Relaxed structures: HfZr2TiO8

One point defect at a time was put into HfZr2TiO8: Ti-on-Zr antisite; O interstitial. The perfect cell has 24 atoms. Its lattice was held, and the atoms relaxed.

A neutral O interstitial in HfZr2TiO8 (P-42m), 24-atom cell, relaxed in PBE (VASP):
25
Lattice="0 -5.101 5.0887 -5.101 0 -5.0887 5.101 0 -5.0887" pbc="T T T"
O -1.491 -1.485 -6.513
O 1.028 -1.042 -6.334
Zr -0.013 -2.579 -5.177
Zr 2.564 -0.001 -5.177
Zr -2.538 -0.056 -5.087
O 1.861 -1.875 -4.341
O -0.919 -1.078 -4.083
O 1.062 -4.132 -4.006
O 4.118 -1.076 -4.005
O -3.494 -1.621 -3.751
O -1.469 -3.646 -3.732
O 1.447 -1.461 -2.99
Hf -0.048 -5.067 -2.578
Ti 2.738 -2.752 -2.472
Ti -2.509 -2.607 -2.542
O -3.683 -3.646 -1.515
O -1.469 -1.432 -1.515
O 1.471 -3.625 -1.425
O 3.966 -3.98 -1.198
O -1.112 -4.003 -1.149
O 0.936 -0.95 -0.935
Zr 0.042 -2.577 0.002
O 1.064 -4.197 1.005
O -1.37 -3.746 1.406
Hf -0.022 -5.093 2.538
